Relaxed structures: Cu3Ni3Sn2

Biaxial strain was applied to Cu3Ni3Sn2 in the (010) plane. Positive strain is tensile. Indices refer to the conventional cell of the ordered crystal (Pm). The atoms and the rest of the lattice relaxed, so that the only stress is the imposed one.

Cu3Ni3Sn2 (Pm), relaxed in r2SCAN (VASP):
{"group": "Pm", "cell": {"a": 4.682, "b": 4.28, "c": 5.267, "beta": 90.47}, "sites": [["Cu", "1a", 0.3503, 0, 0.2494], ["Cu", "1b", 0.6463, 0.5, 0.75], ["Cu", "1b", 0.6546, 0.5, 0.2509], ["Ni", "1a", 0.3442, 0, 0.7503], ["Ni", "1a", 0.8268, 0, 0.0076], ["Ni", "1b", 0.1735, 0.5, 0.4903], ["Sn", "1a", 0.8479, 0, 0.5115], ["Sn", "1b", 0.1564, 0.5, 0.99]]}

Cu3Ni3Sn2 (Pm), relaxed in PBEsol (VASP):
{"group": "Pm", "cell": {"a": 4.669, "b": 4.256, "c": 5.245, "beta": 90.43}, "sites": [["Cu", "1a", 0.3503, 0, 0.2493], ["Cu", "1b", 0.6462, 0.5, 0.7503], ["Cu", "1b", 0.6546, 0.5, 0.2511], ["Ni", "1a", 0.3443, 0, 0.7502], ["Ni", "1a", 0.8254, 0, 0.007], ["Ni", "1b", 0.1751, 0.5, 0.4908], ["Sn", "1a", 0.8486, 0, 0.5109], ["Sn", "1b", 0.1556, 0.5, 0.9905]]}

Cu3Ni3Sn2 (Pm), -2.4% biaxial strain in the (010) plane, relaxed in r2SCAN (VASP):
{"group": "Pm", "cell": {"a": 4.57, "b": 4.374, "c": 5.141, "beta": 90.47}, "sites": [["Cu", "1a", 0.3484, 0, 0.2479], ["Cu", "1b", 0.6485, 0.5, 0.746], ["Cu", "1b", 0.6552, 0.5, 0.2517], ["Ni", "1a", 0.3448, 0, 0.7527], ["Ni", "1a", 0.8306, 0, 0.009], ["Ni", "1b", 0.1685, 0.5, 0.491], ["Sn", "1a", 0.8466, 0, 0.5115], ["Sn", "1b", 0.1574, 0.5, 0.9903]]}

Cu3Ni3Sn2 (Pm), -2.4% biaxial strain in the (010) plane, relaxed in PBEsol (VASP):
{"group": "Pm", "cell": {"a": 4.557, "b": 4.351, "c": 5.119, "beta": 90.43}, "sites": [["Cu", "1a", 0.3481, 0, 0.2482], ["Cu", "1b", 0.649, 0.5, 0.7466], ["Cu", "1b", 0.655, 0.5, 0.2515], ["Ni", "1a", 0.3449, 0, 0.7525], ["Ni", "1a", 0.8294, 0, 0.0084], ["Ni", "1b", 0.1697, 0.5, 0.4913], ["Sn", "1a", 0.847, 0, 0.5109], ["Sn", "1b", 0.1569, 0.5, 0.9906]]}

Cu3Ni3Sn2 (Pm), -1.2% biaxial strain in the (010) plane, relaxed in r2SCAN (VASP):
{"group": "Pm", "cell": {"a": 4.626, "b": 4.326, "c": 5.204, "beta": 90.47}, "sites": [["Cu", "1a", 0.3494, 0, 0.2487], ["Cu", "1b", 0.6474, 0.5, 0.7482], ["Cu", "1b", 0.655, 0.5, 0.2512], ["Ni", "1a", 0.3444, 0, 0.7515], ["Ni", "1a", 0.8288, 0, 0.0083], ["Ni", "1b", 0.1708, 0.5, 0.4906], ["Sn", "1a", 0.8471, 0, 0.5114], ["Sn", "1b", 0.157, 0.5, 0.9901]]}

Cu3Ni3Sn2 (Pm), -1.2% biaxial strain in the (010) plane, relaxed in PBEsol (VASP):
{"group": "Pm", "cell": {"a": 4.613, "b": 4.302, "c": 5.182, "beta": 90.43}, "sites": [["Cu", "1a", 0.3491, 0, 0.2486], ["Cu", "1b", 0.6477, 0.5, 0.7484], ["Cu", "1b", 0.6548, 0.5, 0.2515], ["Ni", "1a", 0.3447, 0, 0.7513], ["Ni", "1a", 0.8275, 0, 0.0077], ["Ni", "1b", 0.1721, 0.5, 0.4911], ["Sn", "1a", 0.8477, 0, 0.5108], ["Sn", "1b", 0.1563, 0.5, 0.9906]]}

Cu3Ni3Sn2 (Pm), +1.2% biaxial strain in the (010) plane, relaxed in r2SCAN (VASP):
{"group": "Pm", "cell": {"a": 4.739, "b": 4.235, "c": 5.33, "beta": 90.47}, "sites": [["Cu", "1a", 0.3519, 0, 0.2501], ["Cu", "1b", 0.6444, 0.5, 0.7524], ["Cu", "1b", 0.6546, 0.5, 0.2504], ["Ni", "1a", 0.3434, 0, 0.7491], ["Ni", "1a", 0.8246, 0, 0.0065], ["Ni", "1b", 0.1766, 0.5, 0.4899], ["Sn", "1a", 0.8487, 0, 0.5115], ["Sn", "1b", 0.1556, 0.5, 0.99]]}

Cu3Ni3Sn2 (Pm), +1.2% biaxial strain in the (010) plane, relaxed in PBEsol (VASP):
{"group": "Pm", "cell": {"a": 4.725, "b": 4.21, "c": 5.308, "beta": 90.43}, "sites": [["Cu", "1a", 0.3517, 0, 0.2501], ["Cu", "1b", 0.6446, 0.5, 0.7523], ["Cu", "1b", 0.6543, 0.5, 0.2505], ["Ni", "1a", 0.3437, 0, 0.749], ["Ni", "1a", 0.8228, 0, 0.0059], ["Ni", "1b", 0.1785, 0.5, 0.4905], ["Sn", "1a", 0.8497, 0, 0.5109], ["Sn", "1b", 0.1546, 0.5, 0.9906]]}

Cu3Ni3Sn2 (Pm), +2.4% biaxial strain in the (010) plane, relaxed in r2SCAN (VASP):
{"group": "Pm", "cell": {"a": 4.795, "b": 4.191, "c": 5.393, "beta": 90.47}, "sites": [["Cu", "1a", 0.3538, 0, 0.2517], ["Cu", "1b", 0.6426, 0.5, 0.7545], ["Cu", "1b", 0.6545, 0.5, 0.2492], ["Ni", "1a", 0.3425, 0, 0.7481], ["Ni", "1a", 0.822, 0, 0.005], ["Ni", "1b", 0.1801, 0.5, 0.4898], ["Sn", "1a", 0.8498, 0, 0.5114], ["Sn", "1b", 0.1547, 0.5, 0.9904]]}

Cu3Ni3Sn2 (Pm), +2.4% biaxial strain in the (010) plane, relaxed in PBEsol (VASP):
{"group": "Pm", "cell": {"a": 4.781, "b": 4.166, "c": 5.371, "beta": 90.43}, "sites": [["Cu", "1a", 0.3533, 0, 0.2511], ["Cu", "1b", 0.6428, 0.5, 0.7544], ["Cu", "1b", 0.6542, 0.5, 0.2498], ["Ni", "1a", 0.3429, 0, 0.7479], ["Ni", "1a", 0.82, 0, 0.0046], ["Ni", "1b", 0.1823, 0.5, 0.4904], ["Sn", "1a", 0.851, 0, 0.5109], ["Sn", "1b", 0.1535, 0.5, 0.9909]]}

Cu3Ni3Sn2 (Pm), +2.4% biaxial strain in the (010) plane, other dimensions held, relaxed in r2SCAN (VASP):
{"group": "Pm", "cell": {"a": 4.795, "b": 4.28, "c": 5.393, "beta": 90.47}, "sites": [["Cu", "1a", 0.3535, 0, 0.2502], ["Cu", "1b", 0.643, 0.5, 0.7528], ["Cu", "1b", 0.6543, 0.5, 0.2506], ["Ni", "1a", 0.343, 0, 0.749], ["Ni", "1a", 0.8248, 0, 0.0059], ["Ni", "1b", 0.1766, 0.5, 0.4897], ["Sn", "1a", 0.8492, 0, 0.512], ["Sn", "1b", 0.1555, 0.5, 0.9899]]}

Cu3Ni3Sn2 (Pm), +2.4% biaxial strain in the (010) plane, other dimensions held, relaxed in PBEsol (VASP):
{"group": "Pm", "cell": {"a": 4.781, "b": 4.255, "c": 5.371, "beta": 90.43}, "sites": [["Cu", "1a", 0.3532, 0, 0.2503], ["Cu", "1b", 0.6431, 0.5, 0.7525], ["Cu", "1b", 0.654, 0.5, 0.2505], ["Ni", "1a", 0.3434, 0, 0.7491], ["Ni", "1a", 0.8227, 0, 0.0055], ["Ni", "1b", 0.1788, 0.5, 0.4903], ["Sn", "1a", 0.8505, 0, 0.5114], ["Sn", "1b", 0.1543, 0.5, 0.9904]]}
